Relaxed structures: Ti2Ag

Films of Ti2Ag with (101) faces were cut to different thicknesses. Each has the bulk's composition, and bare surfaces. The in-plane lattice was held at the bulk's, and all atoms relaxed.

The (101) surface of Ti2Ag (I4/mmm), 5.6 Å film, relaxed in r2SCAN:
6
Lattice="2.9333 0 0 -1.4666 6.131 0 0 0 17.6645" pbc="T T F"
Ti 1.467 2.023 6.684
Ag 1.467 5.347 7.159
Ti 0 3.24 8.561
Ti 1.467 0.817 9.103
Ag 1.467 4.84 10.505
Ti 0 2.034 10.981

The (101) surface of Ti2Ag (I4/mmm), 5.6 Å film, relaxed in PBEsol:
6
Lattice="2.8981 0 0 -1.4491 6.1031 0 0 0 17.6645" pbc="T T F"
Ti 1.449 1.982 6.717
Ag 1.449 5.319 7.186
Ti 0 3.229 8.56
Ti 1.449 0.81 9.105
Ag 1.449 4.823 10.478
Ti 0 2.056 10.948

The (101) surface of Ti2Ag (I4/mmm), 8.4 Å film, relaxed in r2SCAN:
9
Lattice="2.9333 0 0 -1.4666 6.131 0 0 0 20.4798" pbc="T T F"
Ti 1.467 1.852 6.654
Ag 1.467 5.459 7.266
Ti 0 3.21 8.391
Ti 1.467 0.98 9.266
Ag 1.467 4.748 10.24
Ti 0 2.386 11.213
Ti 1.467 0.155 12.089
Ag 1.467 4.038 13.213
Ti 0 1.514 13.826

The (101) surface of Ti2Ag (I4/mmm), 8.4 Å film, relaxed in PBEsol:
9
Lattice="2.8981 0 0 -1.4491 6.1031 0 0 0 20.4798" pbc="T T F"
Ti 1.449 1.807 6.704
Ag 1.449 5.413 7.308
Ti 0 3.181 8.416
Ti 1.449 0.96 9.279
Ag 1.449 4.727 10.24
Ti 0 2.391 11.2
Ti 1.449 0.17 12.063
Ag 1.449 4.041 13.172
Ti 0 1.544 13.776

The (101) surface of Ti2Ag (I4/mmm), 11.3 Å film, relaxed in r2SCAN:
12
Lattice="2.9333 0 0 -1.4666 6.131 0 0 0 23.2951" pbc="T T F"
Ti 1.467 1.903 6.62
Ag 1.467 5.47 7.23
Ti 0 3.225 8.386
Ti 1.467 0.957 9.212
Ag 1.467 4.821 10.269
Ti 0 2.394 11.125
Ti 1.467 0.281 12.17
Ag 1.467 3.984 13.026
Ti 0 1.717 14.083
Ti 0 5.581 14.909
Ag 1.467 3.335 16.065
Ti 0 0.771 16.675

The (101) surface of Ti2Ag (I4/mmm), 11.3 Å film, relaxed in PBEsol:
12
Lattice="2.8981 0 0 -1.4491 6.1031 0 0 0 23.2951" pbc="T T F"
Ti 1.449 1.857 6.681
Ag 1.449 5.426 7.288
Ti 0 3.194 8.421
Ti 1.449 0.934 9.246
Ag 1.449 4.783 10.283
Ti 0 2.382 11.135
Ti 1.449 0.28 12.16
Ag 1.449 3.982 13.012
Ti 0 1.728 14.05
Ti 0 5.571 14.874
Ag 1.449 3.339 16.007
Ti 0 0.805 16.614

The (101) surface of Ti2Ag (I4/mmm), 14.1 Å film, relaxed in r2SCAN:
15
Lattice="2.9333 0 0 -1.4666 6.131 0 0 0 26.1104" pbc="T T F"
Ti 1.467 1.887 6.609
Ag 1.467 5.463 7.221
Ti 0 3.217 8.368
Ti 1.467 0.955 9.202
Ag 1.467 4.797 10.256
Ti 0 2.386 11.12
Ti 1.467 0.248 12.132
Ag 1.467 4.057 13.055
Ti 0 1.734 13.979
Ti 0 5.728 14.99
Ag 1.467 3.317 15.854
Ti 0 1.028 16.909
Ti 0 4.896 17.743
Ag 1.467 2.651 18.89
Ti 0 0.095 19.502

The (101) surface of Ti2Ag (I4/mmm), 14.1 Å film, relaxed in PBEsol:
15
Lattice="2.8981 0 0 -1.4491 6.1031 0 0 0 26.1104" pbc="T T F"
Ti 1.449 1.837 6.687
Ag 1.449 5.412 7.294
Ti 0 3.183 8.42
Ti 1.449 0.925 9.248
Ag 1.449 4.754 10.289
Ti 0 2.365 11.145
Ti 1.449 0.24 12.141
Ag 1.449 4.039 13.055
Ti 0 1.734 13.969
Ti 0 5.712 14.965
Ag 1.449 3.323 15.822
Ti 0 1.049 16.862
Ti 0 4.894 17.69
Ag 1.449 2.665 18.816
Ti 0 0.137 19.423
